Relaxed structures: MoGeSi

A uniaxial stress strained MoGeSi along [110]. Positive strain is tensile. The atoms and the rest of the lattice relaxed, so that the only stress is the imposed one.

MoGeSi (I4mm), +1.5% uniaxial strain along [110], relaxed in PBE (VASP):
{"group": "Fmm2", "cell": {"a": 4.629, "b": 4.706, "c": 8.064}, "sites": [["Ge", "4a", 0, 0, 0.6647], ["Mo", "4a", 0, 0, 0.9963], ["Si", "4a", 0, 0, 0.339]]}

MoGeSi (I4mm), +3% uniaxial strain along [110], relaxed in PBE (VASP):
{"group": "Fmm2", "cell": {"a": 4.622, "b": 4.775, "c": 8.046}, "sites": [["Ge", "4a", 0, 0, 0.6646], ["Mo", "4a", 0, 0, 0.9965], ["Si", "4a", 0, 0, 0.3389]]}

MoGeSi (I4mm), +4.5% uniaxial strain along [110], relaxed in PBE (VASP):
{"group": "Fmm2", "cell": {"a": 4.616, "b": 4.845, "c": 8.03}, "sites": [["Ge", "4a", 0, 0, 0.6646], ["Mo", "4a", 0, 0, 0.9966], ["Si", "4a", 0, 0, 0.3388]]}

MoGeSi (I4mm), +4.5% uniaxial strain along [110], other dimensions held, relaxed in PBE (VASP):
{"group": "Fmm2", "cell": {"a": 4.636, "b": 4.845, "c": 8.085}, "sites": [["Ge", "4a", 0, 0, 0.6644], ["Mo", "4a", 0, 0, 0.9963], ["Si", "4a", 0, 0, 0.3393]]}
